Computed properties of Ti2Ta2NbRu5 (P4/mmm)

The starting structure is that of TiRu (Pm-3m), with 2/5 of the Ti replaced by Ta and 1/5 of the Ti replaced by Nb in one ordered arrangement.

How was it computed?
The geometry is from PBEsol (VASP, 450 eV cutoff) under symmetry constraints. Values from the machine-learned potential SevenNet-0 follow a separate relaxation.

Computing times, on virtual CPUs of a shared server
Method | k-points | One run
PBEsol (VASP) | 11×11×2 | 2.4 min on 2 CPUs
r2SCAN (VASP) | 11×11×2 | 6 min on 2 CPUs
SevenNet-0 | n/a | under 1 s on 1 CPU
One run is the wall time to compute the 10-atom cell from scratch, at fixed geometry with those k-points, plus any analysis of its bands, orbitals and charges, which differs between methods.

The density of states is a broadened average over interpolated bands, and can be 20% or more from the value at the Fermi level itself.

Where are the atoms?
The crystal is tetragonal (P4/mmm). Its primitive cell in POSCAR format:
Ti2Ta2NbRu5
1.0
3.0554 0 0
0 3.0554 0
0 0 16.068
Ti Nb Ru Ta
2 1 5 2
Direct
0 0 0.9061
0 0 0.0939
0 0 0.5
0.5 0.5 0.8103
0.5 0.5 0.6146
0.5 0.5 0.3854
0.5 0.5 0.1897
0.5 0.5 0
0 0 0.7087
0 0 0.2913

What does the calculation predict?
Property | Method and value
Formation energy (eV/atom) | PBEsol gives −0.468, SevenNet-0 gives −0.511
Volume per atom (Å³) | PBEsol gives 15.00, SevenNet-0 gives 15.55
Bulk modulus (GPa) | SevenNet-0 gives 229
Density of states at E_F (states/eV per atom) | PBEsol gives 0.62

It has no band gap in PBEsol.

What is known of its stability?
At 0 K, SevenNet-0 finds a vibration that is very soft or unstable.